Computed properties of Cd4MnPd5 (P4/mmm)

This crystal was built from Mg4MnPd5 (P4/mmm) by replacing Mg by Cd.

r2SCAN: meta-GGA DFT (our DFT code), gave the structure
HSE06: hybrid DFT (our DFT code), relaxed for itself
PBEsol: plane-wave DFT (our DFT code), relaxed for itself

Computing times, on virtual CPUs of a shared AMD EPYC server
Method | k-points | One run
r2SCAN (our DFT code) | 11×11×2 | 2.2 min on 1 CPU
PBEsol (our DFT code) | 11×11×2 | 78 s on 1 CPU
MS-B86bl (VASP) | 11×11×2 | not given
r2SCAN (our DFT code, second run) | 11×11×2 | 72 s on 1 CPU
HSE06 (our DFT code) | 10×10×2 | 58 s on 16 CPUs
One run is the wall time to compute the 10-atom cell from scratch, at fixed geometry with those k-points, plus any analysis of its bands, orbitals and charges, which differs between methods.

r2SCAN: This metal's shear constants change too much with the k-mesh or smearing to give. The formation energy's elemental references include antiferromagnetic fcc Mn. HSE06 tends to make a metal's bands too wide and its moments too large, so a GGA is often nearer to measurement. The density of states is a broadened average over interpolated bands, and can be 20% or more from the value at the Fermi level itself. Bulk Cd4MnPd5 was computed with parallel spins. At its relaxed geometry under PBEsol, the lower of two antiparallel starts ends about 130 meV per magnetic atom lower, so the moment, gap and stability given are not the ground state's.

Property | Method and value
Formation energy (eV/atom) | r2SCAN gives −0.470, HSE06 gives −0.600, PBEsol gives −0.362
Spin moment per atom (μB) | r2SCAN gives 0.45, HSE06 gives 0.49, PBEsol gives 0.43
Volume per atom (Å³) | r2SCAN gives 16.53, HSE06 gives 16.81, PBEsol gives 16.05
Bulk modulus (GPa) | r2SCAN gives 130, PBEsol gives 140
Density of states at E_F (states/eV per atom) | r2SCAN gives 0.28, HSE06 gives 0.28, PBEsol gives 0.31

It has no band gap in r2SCAN. It has none in HSE06 either.

At 0 K, PBEsol finds no imaginary vibration at the zone centre.

The crystal is tetragonal (P4/mmm). Its primitive cell in extended XYZ format, in Å:
10
Lattice="3.0248 0 0 0 3.0248 0 0 0 18.0642" pbc="T T T"
Cd 0 0 3.496
Cd 0 0 14.568
Cd 0 0 7.187
Cd 0 0 10.877
Mn 0 0 0
Pd 1.512 1.512 9.032
Pd 1.512 1.512 1.613
Pd 1.512 1.512 16.452
Pd 1.512 1.512 5.342
Pd 1.512 1.512 12.722